RhIn4 (P4/mmm)

The starting structure is a calculated one from the Alexandria database (agm002235613).

How was it computed?
Structure relaxed by r2SCAN in our DFT code. Relaxed separately: PBEsol (our DFT code) and the machine-learned potential PET-MAD-S 1.6.

Computing times, on virtual CPUs of a shared AMD EPYC server
Method | k-points | One run
r2SCAN (our DFT code) | 8×8×6 | 41 s on 1 CPU
r2SCAN (VASP) | 8×8×6 | not given
PBEsol (our DFT code) | 8×8×6 | 27 s on 1 CPU
r2SCAN+rVV10 (VASP) | 8×8×6 | not given
TASK (VASP) | 8×8×6 | not given
HSE06 (our DFT code) | 8×8×6 | 45 s on 6 CPUs
PET-MAD-S 1.6 | n/a | under 1 s on 1 CPU
PBEsol+DMFT (w2dynamics) | 8×8×6 | not given
One run is the wall time to compute the 5-atom cell from scratch, at fixed geometry with those k-points, plus any analysis of its bands, orbitals and charges, which differs between methods. DMFT's k-points and times are for primitive cells, which can have fewer atoms, and one run covers its bands and all the iterations of its loop.

The density of states is a broadened average over interpolated bands, and can be 20% or more from the value at the Fermi level itself.

What does the calculation predict?
Property | Method and value
Formation energy (eV/atom) | r2SCAN gives −0.251, PBEsol gives −0.159, PET-MAD-S 1.6 gives −0.251
Volume per atom (Å³) | r2SCAN gives 24.27, PBEsol gives 23.74, PET-MAD-S 1.6 gives 23.76
Bulk modulus (GPa) | PBEsol gives 70
Density of states at E_F (states/eV per atom) | r2SCAN gives 0.50, PBEsol gives 0.53
Highest phonon at Γ (cm⁻¹) | PBEsol gives 187, PET-MAD-S 1.6 gives 184

It has no band gap in r2SCAN, and the states at the Fermi level are mainly In p and Rh d. It has none in HSE06 either. Dynamical mean-field theory (PBEsol+DMFT in w2dynamics; U = 4.5 eV and J = 0.67 eV on Rh d) describes the paramagnet at 600 K. Such results depend on U and J. The paramagnet is a Fermi liquid. It has a mass enhancement of 1.0 and no large unscreened d moment.

What is known of its stability?
At 0 K, local-orbital LDA in the program SIESTA finds no imaginary vibration at the zone centre, though PET-MAD-S 1.6 finds almost no stiffness against one strain.

Where are the atoms?
The crystal is tetragonal (P4/mmm). Its primitive cell in fractional coordinates:
a, b, c = 4.518, 4.518, 5.945 Å; α, β, γ = 90°, 90°, 90°
Rh 0 0 0
In 0 0.5 0.2579
In 0 0.5 0.7421
In 0.5 0 0.2579
In 0.5 0 0.7421